Relaxed structures: LiFePb2O6

One point defect at a time was put into LiFePb2O6: O vacancy (next to 1 Fe); Pb-on-Fe antisite. The perfect cell has 40 atoms. Its lattice was held, and the atoms relaxed.

A neutral O vacancy (next to 1 Fe) in LiFePb2O6 (R3), 40-atom cell, spin-polarized, relaxed in r2SCAN:
39
Lattice="5.3576 3.0932 -4.6091 5.3576 -3.0932 4.6091 0 -6.1864 -4.6091" pbc="T T T"
O 4.16 -5.025 -6.165
O 4.293 -1.049 -6.137
Pb 5.498 -3.032 -5.762
Li 2.693 -1.586 -4.517
Li 7.959 -1.552 -4.525
O 6.243 -1.736 -3.853
O 6.596 1.732 -3.82
O 8.928 -6.552 -3.688
Pb 2.537 -4.739 -3.69
O 5.985 -4.448 -3.699
O 3.293 0.131 -3.737
O 9.093 -2.852 -3.646
O 3.841 -2.972 -3.529
Pb 5.363 0.066 -3.15
Pb 8.058 -4.663 -2.997
Fe 5.418 -3.023 -2.655
O 2.436 -6.231 -1.777
O 4.253 -8.149 -1.659
O 1.529 -3.417 -1.703
O 4.855 -1.67 -1.569
O 10.251 -1.593 -1.563
O 7.026 0.389 -1.649
O 7.556 -6.326 -1.489
O 6.813 -3.38 -1.528
O 1.682 0.318 -1.531
Pb 5.16 -6.073 -1.103
Pb 2.672 -1.63 -1.098
Pb 8.067 -1.555 -0.989
Li 5.421 0.005 -0.021
O 3.321 -2.995 0.723
O 3.665 -0.496 0.689
O 5.725 -7.477 0.772
O 6.231 -4.917 0.877
O 6.588 -1.39 0.887
Pb 5.375 -3.071 1.462
Fe 2.726 -1.549 1.937
Fe 5.309 -6.149 2.024
Fe 8.072 -1.558 2.074
Li 5.27 -3.074 4.506

A neutral O vacancy (next to 1 Fe) in LiFePb2O6 (R3), 40-atom cell, spin-polarized, relaxed in PBEsol:
39
Lattice="5.372 3.1015 -4.5624 5.372 -3.1015 4.5624 0 -6.203 -4.5624" pbc="T T T"
O 4.2 -4.933 -6.074
O 4.301 -1.188 -6.074
Pb 5.576 -3.092 -5.839
Li 2.732 -1.62 -4.484
Li 7.957 -1.589 -4.519
O 6.156 -1.882 -3.853
Pb 2.56 -4.78 -3.768
O 6.649 1.836 -3.76
O 8.972 -6.592 -3.652
O 5.915 -4.4 -3.747
O 3.213 0.167 -3.671
O 9.146 -2.849 -3.594
O 3.758 -2.973 -3.178
Pb 5.382 0.125 -3.192
Pb 8.046 -4.685 -3.047
Fe 5.467 -2.958 -2.67
O 2.431 -6.208 -1.755
O 4.246 -8.135 -1.634
O 1.425 -3.483 -1.561
O 6.831 -3.377 -1.586
O 5.029 -1.572 -1.587
O 7.098 0.464 -1.633
O 10.246 -1.646 -1.503
O 1.733 0.355 -1.481
O 7.561 -6.352 -1.439
Pb 2.76 -1.693 -1.196
Pb 5.191 -6.094 -1.066
Pb 8.046 -1.521 -0.982
Li 5.42 0.017 -0.055
O 3.292 -3.009 0.725
O 3.706 -0.523 0.695
O 5.74 -7.548 0.798
O 6.271 -5.024 0.929
O 6.596 -1.332 0.916
Pb 5.401 -3.103 1.447
Fe 2.779 -1.545 1.893
Fe 5.325 -6.199 2.05
Fe 8.067 -1.558 2.056
Li 5.303 -3.096 4.473

A neutral Pb-on-Fe antisite in LiFePb2O6 (R3), 40-atom cell, spin-polarized, relaxed in r2SCAN:
{"group": "R3", "cell": {"a": 10.715, "c": 13.827}, "sites": [["Fe", "9b", 0.0008, 0.4959, 0.5219], ["Li", "3a", 0, 0, 0.0009], ["Li", "9b", 0.005, 0.5014, 0.0021], ["O", "9b", 0.0027, 0.3036, 0.7897], ["O", "9b", 0.013, 0.8119, 0.7831], ["O", "9b", 0.0355, 0.6836, 0.9369], ["O", "9b", 0.0372, 0.1804, 0.9393], ["O", "9b", 0.0372, 0.847, 0.4414], ["O", "9b", 0.1508, 0.4592, 0.9422], ["O", "9b", 0.1549, 0.007, 0.6176], ["O", "9b", 0.1775, 0.1271, 0.113], ["Pb", "3a", 0, 0, 0.2278], ["Pb", "3a", 0, 0, 0.5103], ["Pb", "3a", 0, 0, 0.7404], ["Pb", "9b", 0.0151, 0.5088, 0.7392], ["Pb", "9b", 0.1681, 0.8252, 0.5637]]}

A neutral Pb-on-Fe antisite in LiFePb2O6 (R3), 40-atom cell, spin-polarized, relaxed in PBEsol:
{"group": "R3", "cell": {"a": 10.744, "c": 13.687}, "sites": [["Fe", "9b", 0.0008, 0.497, 0.5215], ["Li", "3a", 0, 0, 0.0006], ["Li", "9b", 0.0051, 0.5012, 0.0019], ["O", "9b", 0.0048, 0.3024, 0.7887], ["O", "9b", 0.0138, 0.8092, 0.7825], ["O", "9b", 0.0381, 0.6844, 0.9363], ["O", "9b", 0.04, 0.8494, 0.4403], ["O", "9b", 0.0411, 0.182, 0.9385], ["O", "9b", 0.1494, 0.4579, 0.9417], ["O", "9b", 0.1559, 0.0093, 0.6188], ["O", "9b", 0.1789, 0.1269, 0.1123], ["Pb", "3a", 0, 0, 0.2286], ["Pb", "3a", 0, 0, 0.5109], ["Pb", "3a", 0, 0, 0.7433], ["Pb", "9b", 0.0128, 0.5082, 0.7409], ["Pb", "9b", 0.1685, 0.8261, 0.5655]]}
